Relaxed structures from a DFT study of C on Zr's site in ZrO2 (Pca21)

They can include metastable forms and reference structures, such as a clean host or a free molecule. Learned potentials proposed many of the starting structures, and made any amorphous part.

A periodic cell (CO64Zr31, charge +3, net moment 1 μB), relaxed in DD-RSH-CAM:
96
Lattice="10.5722 0 0 5.2861 -10.1442 0 5.2861 0 -10.1948" pbc="T T T"
Zr 16.048 -8.965 -10.179
C 11.182 -7.726 -10.089
Zr 18.597 -6.288 -10.094
Zr 13.488 -6.126 -10.121
O 5.448 -0.095 -9.171
O 14.674 -10.006 -8.917
O 17.318 -5.269 -8.882
O 12.022 -5.175 -8.871
O 9.376 -4.895 -8.874
O 14.665 -4.899 -8.895
O 6.696 -0.299 -8.855
O 12.208 -0.031 -8.937
O 11.228 -7.794 -8.823
O 11.355 -2.743 -8.532
O 8.647 -2.217 -8.461
O 16.529 -7.877 -8.385
O 8.649 -7.31 -8.362
O 13.913 -7.265 -8.38
O 6.003 -2.94 -8.435
O 14.011 -2.133 -8.369
Zr 7.75 -3.85 -7.659
Zr 15.67 -6.235 -7.569
Zr 13.017 -3.801 -7.595
Zr 10.382 -1.225 -7.626
Zr 13.163 -8.892 -7.532
Zr 18.217 -8.84 -7.508
Zr 10.333 -6.151 -7.533
Zr 5.254 -1.466 -7.326
O 9.08 -10.057 -6.545
O 11.658 -0.11 -6.365
O 6.452 -0.036 -6.366
O 14.358 -9.958 -6.324
O 6.438 -5.199 -6.319
O 11.67 -5.133 -6.323
O 9.044 -4.926 -6.343
O 14.33 -4.906 -6.33
O 12.371 -7.782 -6.025
O 6.97 -2.654 -6.047
O 9.758 -7.325 -5.892
O 12.37 -2.764 -5.905
O 9.73 -2.26 -5.941
O 17.672 -7.897 -5.782
O 15.044 -7.307 -5.847
O 4.427 -2.296 -5.731
Zr 10.701 -8.92 -5.075
Zr 13.296 -1.157 -5.117
Zr 15.942 -8.952 -5.011
Zr 8.08 -6.285 -5.021
Zr 13.33 -6.243 -5.033
Zr 5.413 -3.94 -5.025
Zr 10.686 -3.813 -4.985
Zr 8.073 -1.21 -5.045
O 9.329 -9.977 -3.888
O 11.996 -0.126 -3.873
O 14.641 -10.02 -3.772
O 6.705 -5.264 -3.784
O 12.026 -5.205 -3.788
O 9.371 -4.974 -3.799
O 14.659 -4.932 -3.784
O 6.703 -0.178 -3.817
O 11.337 -7.907 -3.378
O 6.046 -2.865 -3.351
O 8.685 -2.33 -3.429
O 8.649 -7.339 -3.273
O 13.987 -7.335 -3.27
O 11.302 -2.84 -3.26
O 3.337 -2.207 -3.297
O 6.021 -7.953 -3.226
Zr 7.736 -9.069 -2.565
Zr 5.154 -6.268 -2.567
Zr 7.785 -3.904 -2.552
Zr 5.119 -1.194 -2.608
Zr 13.067 -9.03 -2.495
Zr 10.412 -6.308 -2.52
Zr 13.06 -3.887 -2.503
Zr 10.424 -1.153 -2.389
O 1.429 -0.374 -1.361
O 9.188 -9.94 -1.297
O 9.156 -4.89 -1.262
O 6.41 -0.197 -1.262
O 8.961 -0.036 -1.27
O 6.514 -5.295 -1.235
O 11.758 -5.295 -1.246
O 3.855 -5.08 -1.23
O 4.538 -2.296 -0.86
O 12.522 -7.927 -0.764
O 7.166 -2.905 -0.818
O 9.821 -2.288 -0.755
O 9.777 -7.308 -0.736
O 1.951 -2.965 -0.711
O 7.001 -7.901 -0.534
O 4.865 -7.375 -0.53
Zr 2.903 -1.248 -0.135
Zr 5.443 -3.938 -0.002
Zr 10.76 -3.908 -0.015
Zr 8.011 -1.314 -0.012

A periodic cell (CO64Zr31, charge +2), relaxed in DD-RSH-CAM:
96
Lattice="10.5722 0 0 5.2861 -10.1442 0 5.2861 0 -10.1948" pbc="T T T"
Zr 16.044 -8.971 -10.166
Zr 10.724 -3.914 -10.19
C 11.175 -7.711 -10.116
Zr 18.607 -6.296 -10.098
Zr 13.478 -6.141 -10.104
O 5.349 -0.082 -8.994
O 14.694 -10.025 -8.912
O 11.248 -7.713 -8.856
O 17.328 -5.288 -8.886
O 12.049 -5.15 -8.867
O 9.392 -4.908 -8.874
O 14.68 -4.917 -8.895
O 12.252 -0.019 -8.947
O 6.762 -0.226 -8.826
O 11.355 -2.743 -8.52
O 16.539 -7.891 -8.381
O 8.658 -7.311 -8.363
O 13.92 -7.296 -8.393
O 6.027 -2.959 -8.444
O 8.656 -2.243 -8.439
O 14.011 -2.15 -8.39
Zr 7.755 -3.871 -7.651
Zr 13.115 -8.947 -7.579
Zr 15.666 -6.258 -7.567
Zr 13.034 -3.794 -7.591
Zr 10.376 -1.237 -7.613
Zr 18.245 -8.849 -7.508
Zr 10.345 -6.166 -7.525
Zr 5.292 -1.407 -7.434
O 9.078 -10.031 -6.486
O 11.665 -0.113 -6.38
O 14.349 -9.967 -6.341
O 6.424 -5.208 -6.322
O 11.668 -5.139 -6.318
O 9.046 -4.937 -6.337
O 14.318 -4.924 -6.337
O 6.467 -0.076 -6.307
O 12.345 -7.792 -6.054
O 7.02 -2.705 -6.013
O 9.752 -7.33 -5.885
O 12.373 -2.769 -5.904
O 9.745 -2.254 -5.919
O 17.668 -7.892 -5.793
O 15.043 -7.31 -5.835
O 4.435 -2.293 -5.78
Zr 10.692 -8.94 -5.074
Zr 8.058 -1.206 -5.052
Zr 13.326 -1.173 -5.122
Zr 15.944 -8.964 -5.03
Zr 8.069 -6.287 -5.017
Zr 13.319 -6.264 -5.048
Zr 5.404 -3.908 -5.046
Zr 10.688 -3.82 -4.984
O 9.333 -9.987 -3.856
O 12 -0.131 -3.886
O 14.641 -10.02 -3.789
O 6.709 -5.258 -3.78
O 12.028 -5.214 -3.789
O 9.372 -4.977 -3.794
O 14.66 -4.934 -3.796
O 6.703 -0.181 -3.793
O 11.329 -7.908 -3.383
O 8.674 -2.33 -3.423
O 8.64 -7.345 -3.273
O 13.975 -7.334 -3.275
O 6.03 -2.864 -3.341
O 11.304 -2.849 -3.267
O 3.343 -2.227 -3.314
O 6.014 -7.95 -3.247
Zr 7.721 -9.078 -2.563
Zr 5.152 -6.26 -2.582
Zr 5.105 -1.204 -2.57
Zr 13.06 -9.027 -2.5
Zr 10.403 -6.316 -2.519
Zr 7.779 -3.898 -2.543
Zr 13.06 -3.894 -2.507
Zr 10.412 -1.162 -2.406
O 1.396 -0.373 -1.373
O 9.151 -9.948 -1.272
O 11.749 -5.295 -1.251
O 9.137 -4.913 -1.258
O 6.397 -0.184 -1.253
O 8.959 -0.043 -1.3
O 6.492 -5.285 -1.23
O 3.844 -5.079 -1.237
O 12.522 -7.924 -0.768
O 7.158 -2.883 -0.817
O 4.514 -2.292 -0.837
O 9.807 -2.327 -0.8
O 9.782 -7.319 -0.738
O 1.943 -2.962 -0.718
O 6.99 -7.9 -0.57
O 4.85 -7.381 -0.557
Zr 2.825 -1.221 -0.088
Zr 10.76 -3.916 -0.018
Zr 8.053 -1.306 -0.01

A periodic cell (CO64Zr31), relaxed in DD-RSH-CAM:
96
Lattice="10.5722 0 0 5.2861 -10.1442 0 5.2861 0 -10.1948" pbc="T T T"
Zr 15.998 -8.973 -10.188
Zr 10.752 -3.875 -10.179
Zr 16.047 -3.865 -10.165
Zr 8.018 -1.151 -10.187
Zr 13.395 -1.167 -10.156
C 11.164 -7.721 -10.116
Zr 18.604 -6.274 -10.082
Zr 13.501 -6.143 -10.107
O 14.658 -9.996 -8.923
O 11.203 -7.782 -8.86
O 12.05 -5.219 -8.87
O 17.324 -5.238 -8.882
O 14.709 -4.966 -8.887
O 9.391 -4.902 -8.898
O 11.949 -0.185 -8.947
O 19.789 -10.05 -8.831
O 6.786 -0.238 -8.808
O 16.594 -7.92 -8.43
O 13.932 -7.336 -8.416
O 6.016 -2.858 -8.391
O 11.308 -2.857 -8.426
O 13.968 -2.314 -8.43
O 8.677 -2.244 -8.392
O 8.634 -7.254 -8.333
Zr 13.096 -9.054 -7.65
Zr 18.355 -9.009 -7.679
Zr 10.404 -1.215 -7.665
Zr 5.113 -1.125 -7.706
Zr 15.698 -6.318 -7.573
Zr 13.044 -3.862 -7.583
Zr 7.742 -3.838 -7.621
Zr 10.328 -6.167 -7.543
O 14.395 -10.004 -6.386
O 9.061 -4.946 -6.358
O 11.764 -0.165 -6.412
O 9.13 -9.966 -6.317
O 6.414 -5.229 -6.335
O 11.685 -5.189 -6.303
O 14.335 -4.965 -6.342
O 6.456 -0.135 -6.348
O 12.399 -7.865 -6.015
O 7.173 -7.924 -5.858
O 9.817 -7.308 -5.862
O 4.547 -2.236 -5.891
O 9.845 -2.233 -5.87
O 15.089 -7.331 -5.834
O 7.193 -2.855 -5.843
O 12.468 -2.838 -5.843
Zr 10.723 -8.97 -5.082
Zr 16.038 -8.985 -5.099
Zr 8.069 -6.32 -5.053
Zr 13.337 -6.3 -5.061
Zr 5.427 -3.857 -5.093
Zr 8.104 -1.215 -5.067
Zr 13.406 -1.214 -5.099
Zr 10.721 -3.83 -4.993
O 12.045 -0.146 -3.901
O 9.375 -10.004 -3.777
O 14.692 -10.002 -3.85
O 6.735 -5.252 -3.79
O 12.057 -5.23 -3.776
O 9.394 -4.963 -3.802
O 14.691 -4.922 -3.815
O 6.748 -0.167 -3.822
O 11.333 -7.896 -3.362
O 8.691 -2.291 -3.368
O 6.044 -7.942 -3.289
O 8.651 -7.337 -3.278
O 13.991 -7.314 -3.273
O 6.023 -2.858 -3.314
O 3.38 -2.257 -3.324
O 11.32 -2.862 -3.247
Zr 7.744 -9.078 -2.575
Zr 5.18 -6.239 -2.611
Zr 13.067 -8.998 -2.532
Zr 10.413 -6.284 -2.534
Zr 7.77 -3.867 -2.527
Zr 13.069 -3.904 -2.485
Zr 5.123 -1.218 -2.512
Zr 10.414 -1.15 -2.446
O 1.373 -0.336 -1.391
O 8.969 -0.02 -1.393
O 3.846 -5.081 -1.254
O 6.404 -0.125 -1.282
O 9.12 -9.938 -1.234
O 6.5 -5.264 -1.242
O 11.742 -5.27 -1.235
O 9.147 -4.866 -1.248
O 9.778 -7.301 -0.767
O 7.185 -2.85 -0.782
O 4.526 -2.262 -0.789
O 12.547 -7.926 -0.748
O 1.959 -2.944 -0.692
O 9.872 -2.232 -0.73
O 6.989 -7.88 -0.565
O 4.851 -7.373 -0.569

A periodic cell (CO64Zr31, charge -1, net moment 1 μB), relaxed in DD-RSH-CAM:
96
Lattice="10.5722 0 0 5.2861 -10.1442 0 5.2861 0 -10.1948" pbc="T T T"
Zr 15.987 -8.965 -10.19
Zr 10.747 -3.86 -10.166
Zr 16.015 -3.899 -10.16
Zr 13.39 -1.165 -10.155
C 11.333 -7.553 -10.118
Zr 18.637 -6.278 -10.089
Zr 13.394 -6.207 -10.107
O 14.645 -9.992 -8.926
O 17.331 -5.255 -8.892
O 14.695 -4.97 -8.877
O 9.395 -4.902 -8.896
O 11.949 -0.182 -8.944
O 19.787 -10.054 -8.826
O 11.294 -7.761 -8.822
O 12.032 -5.167 -8.842
O 6.775 -0.272 -8.804
O 16.6 -7.922 -8.429
O 13.944 -7.347 -8.398
O 6.003 -2.879 -8.385
O 11.31 -2.826 -8.422
O 8.675 -2.254 -8.393
O 13.969 -2.313 -8.436
O 8.659 -7.266 -8.345
Zr 13.062 -9.05 -7.666
Zr 18.355 -9.008 -7.681
Zr 10.391 -1.203 -7.662
Zr 5.112 -1.135 -7.705
Zr 15.685 -6.314 -7.596
Zr 10.36 -6.191 -7.569
Zr 7.739 -3.85 -7.628
Zr 13.054 -3.861 -7.584
O 14.378 -10 -6.39
O 9.065 -4.943 -6.36
O 11.755 -0.161 -6.409
O 9.118 -9.971 -6.313
O 6.415 -5.229 -6.345
O 11.692 -5.201 -6.298
O 14.338 -4.961 -6.333
O 6.439 -0.135 -6.343
O 12.407 -7.874 -5.999
O 7.177 -7.921 -5.862
O 9.825 -7.311 -5.871
O 7.188 -2.854 -5.851
O 4.538 -2.242 -5.889
O 9.843 -2.23 -5.866
O 15.096 -7.322 -5.827
O 12.465 -2.838 -5.837
Zr 10.715 -8.968 -5.072
Zr 16.037 -8.975 -5.096
Zr 8.077 -6.315 -5.062
Zr 13.337 -6.298 -5.058
Zr 5.425 -3.864 -5.091
Zr 8.097 -1.214 -5.072
Zr 13.399 -1.211 -5.085
Zr 10.715 -3.844 -5.006
O 14.69 -9.999 -3.851
O 12.042 -0.136 -3.896
O 9.382 -10.013 -3.776
O 6.737 -5.255 -3.798
O 12.052 -5.231 -3.778
O 9.388 -4.961 -3.805
O 14.686 -4.917 -3.81
O 6.751 -0.168 -3.821
O 11.333 -7.899 -3.356
O 8.677 -2.286 -3.37
O 6.038 -7.936 -3.287
O 8.651 -7.348 -3.297
O 13.985 -7.311 -3.268
O 6.012 -2.853 -3.322
O 11.305 -2.866 -3.257
O 3.367 -2.254 -3.314
Zr 5.175 -6.236 -2.586
Zr 7.724 -9.067 -2.539
Zr 13.066 -8.995 -2.532
Zr 10.394 -6.292 -2.52
Zr 7.768 -3.877 -2.519
Zr 13.051 -3.905 -2.482
Zr 5.119 -1.214 -2.511
Zr 10.403 -1.165 -2.45
O 1.367 -0.384 -1.399
O 8.967 -0.028 -1.394
O 6.477 -5.205 -1.266
O 3.82 -5.052 -1.258
O 9.108 -4.893 -1.252
O 6.399 -0.114 -1.283
O 9.118 -9.959 -1.237
O 11.726 -5.271 -1.242
O 9.815 -7.318 -0.782
O 7.173 -2.826 -0.785
O 4.519 -2.258 -0.784
O 12.581 -7.93 -0.743
O 1.945 -2.958 -0.682
O 9.858 -2.255 -0.737
O 7.102 -7.997 -0.606
O 4.958 -7.261 -0.581
Zr 2.721 -1.167 0.001

A periodic cell (CO64Zr31, charge -2), relaxed in DD-RSH-CAM:
96
Lattice="10.5722 0 0 5.2861 -10.1442 0 5.2861 0 -10.1948" pbc="T T T"
Zr 18.611 -6.23 -10.161
Zr 10.716 -3.848 -10.19
Zr 16.042 -3.846 -10.164
Zr 13.462 -6.142 -10.095
C 10.878 -7.317 -9.966
O 14.647 -9.992 -8.973
O 9.377 -4.906 -8.97
O 11.946 -0.187 -8.98
O 19.782 -10.048 -8.894
O 12.072 -5.184 -8.882
O 17.325 -5.24 -8.904
O 14.714 -4.963 -8.904
O 6.787 -0.258 -8.847
O 16.567 -7.951 -8.406
O 6.03 -2.873 -8.389
O 11.315 -2.852 -8.427
O 8.69 -2.252 -8.428
O 13.984 -2.309 -8.447
O 8.61 -7.26 -8.335
O 13.882 -7.293 -8.311
Zr 5.146 -1.095 -7.753
Zr 18.376 -9.023 -7.714
Zr 10.422 -6.392 -7.67
Zr 10.397 -1.202 -7.698
Zr 13.029 -9.038 -7.613
Zr 15.713 -6.312 -7.593
Zr 7.81 -3.885 -7.646
Zr 13.073 -3.872 -7.604
O 11.199 -8.219 -7.428
O 11.811 -0.198 -6.453
O 9.175 -9.982 -6.386
O 14.462 -10.009 -6.413
O 6.487 -5.263 -6.369
O 9.139 -4.939 -6.395
O 14.423 -4.924 -6.372
O 11.783 -5.313 -6.335
O 6.566 -0.311 -6.326
O 9.864 -2.254 -5.892
O 4.567 -2.236 -5.905
O 7.233 -7.97 -5.841
O 15.191 -7.268 -5.802
O 7.247 -2.921 -5.829
O 12.488 -2.892 -5.85
O 9.825 -7.208 -5.626
O 12.71 -8.08 -5.5
Zr 10.825 -8.908 -5.218
Zr 13.427 -1.214 -5.163
Zr 16.05 -8.993 -5.149
Zr 8.089 -6.292 -5.085
Zr 5.466 -3.867 -5.138
Zr 10.726 -3.923 -5.089
Zr 8.118 -1.212 -5.096
Zr 13.394 -6.265 -5.046
O 12.03 -0.175 -3.962
O 9.363 -9.973 -3.865
O 14.696 -9.99 -3.883
O 14.686 -4.904 -3.854
O 6.724 -5.237 -3.813
O 12.037 -5.237 -3.792
O 9.374 -4.932 -3.813
O 6.729 -0.195 -3.82
O 6.034 -7.958 -3.304
O 5.998 -2.851 -3.332
O 11.283 -2.866 -3.29
O 8.662 -2.26 -3.344
O 3.363 -2.216 -3.343
O 11.248 -7.942 -3.243
O 8.573 -7.268 -3.164
O 13.985 -7.243 -3.183
Zr 7.768 -9.096 -2.678
Zr 13.036 -8.967 -2.587
Zr 5.171 -6.233 -2.626
Zr 5.134 -1.172 -2.578
Zr 10.366 -6.293 -2.537
Zr 7.757 -3.858 -2.543
Zr 13.032 -3.862 -2.532
Zr 10.411 -1.142 -2.488
O 1.388 -0.288 -1.443
O 8.95 -0.011 -1.448
O 9.126 -9.897 -1.296
O 6.462 -5.223 -1.265
O 3.814 -4.973 -1.312
O 9.12 -4.854 -1.252
O 6.408 -0.13 -1.3
O 11.728 -5.26 -1.243
O 7.189 -2.84 -0.79
O 4.537 -2.209 -0.805
O 12.517 -7.927 -0.734
O 4.673 -7.272 -0.666
O 9.745 -7.286 -0.7
O 1.942 -2.909 -0.728
O 9.888 -2.206 -0.742
O 6.737 -7.694 -0.217
Zr 10.718 -8.972 -0.019
Zr 8.11 -1.152 -0.006
Zr 2.741 -1.114 -0.033

A periodic cell (CO64Zr31, charge +1, net moment 1 μB), relaxed in DD-RSH-CAM:
96
Lattice="10.5722 0 0 5.2861 -10.1442 0 5.2861 0 -10.1948" pbc="T T T"
Zr 16.007 -8.973 -10.184
Zr 10.731 -3.901 -10.188
Zr 8.035 -1.162 -10.193
C 11.164 -7.73 -10.124
Zr 18.603 -6.284 -10.094
Zr 13.492 -6.135 -10.111
O 19.852 -10.086 -8.864
O 14.678 -10.004 -8.917
O 11.194 -7.809 -8.867
O 17.317 -5.255 -8.894
O 12.041 -5.214 -8.87
O 9.389 -4.92 -8.892
O 14.679 -4.908 -8.891
O 12.014 -0.142 -8.93
O 6.8 -0.258 -8.781
O 11.332 -2.832 -8.459
O 16.572 -7.904 -8.412
O 13.927 -7.317 -8.419
O 6.013 -2.898 -8.391
O 8.687 -2.26 -8.4
O 13.953 -2.152 -8.372
O 8.638 -7.286 -8.346
Zr 10.409 -1.221 -7.652
Zr 13.104 -9.04 -7.643
Zr 18.281 -8.936 -7.607
Zr 15.673 -6.285 -7.576
Zr 7.761 -3.863 -7.627
Zr 13.036 -3.83 -7.592
Zr 5.225 -1.221 -7.629
Zr 10.348 -6.177 -7.54
O 9.116 -9.973 -6.364
O 14.384 -9.999 -6.374
O 9.071 -4.951 -6.36
O 11.732 -0.148 -6.392
O 6.424 -5.232 -6.339
O 11.693 -5.162 -6.324
O 14.336 -4.944 -6.347
O 6.469 -0.133 -6.318
O 12.379 -7.844 -6.038
O 17.726 -7.92 -5.85
O 9.805 -7.312 -5.867
O 7.181 -2.839 -5.877
O 12.463 -2.819 -5.861
O 4.565 -2.233 -5.87
O 9.839 -2.236 -5.876
O 15.08 -7.321 -5.838
Zr 10.717 -8.963 -5.078
Zr 16.003 -8.984 -5.072
Zr 13.337 -6.291 -5.069
Zr 5.43 -3.874 -5.085
Zr 8.099 -1.221 -5.058
Zr 13.397 -1.195 -5.113
Zr 8.077 -6.311 -5.049
Zr 10.725 -3.826 -4.991
O 12.041 -0.149 -3.895
O 9.367 -10.001 -3.798
O 14.682 -10.013 -3.827
O 6.73 -5.258 -3.799
O 12.054 -5.228 -3.789
O 9.387 -4.966 -3.809
O 14.687 -4.928 -3.814
O 6.739 -0.173 -3.806
O 11.333 -7.905 -3.365
O 8.692 -2.301 -3.368
O 6.039 -7.948 -3.282
O 8.65 -7.34 -3.28
O 13.989 -7.325 -3.285
O 6.033 -2.866 -3.32
O 3.381 -2.256 -3.335
O 11.319 -2.866 -3.244
Zr 7.741 -9.082 -2.571
Zr 5.174 -6.249 -2.61
Zr 13.067 -9.001 -2.532
Zr 10.41 -6.296 -2.537
Zr 7.777 -3.891 -2.546
Zr 13.075 -3.902 -2.498
Zr 5.112 -1.227 -2.53
Zr 10.421 -1.16 -2.432
O 1.372 -0.337 -1.374
O 8.965 -0.025 -1.365
O 3.848 -5.083 -1.25
O 9.157 -4.878 -1.258
O 6.408 -0.162 -1.264
O 9.131 -9.942 -1.239
O 6.5 -5.276 -1.247
O 11.754 -5.282 -1.249
O 12.539 -7.936 -0.751
O 9.783 -7.299 -0.759
O 7.181 -2.883 -0.793
O 4.523 -2.279 -0.804
O 1.952 -2.945 -0.698
O 9.847 -2.252 -0.73
O 6.991 -7.88 -0.568
O 4.849 -7.385 -0.577
Zr 10.769 -3.885 -0.004
Zr 8.042 -1.223 -0.032
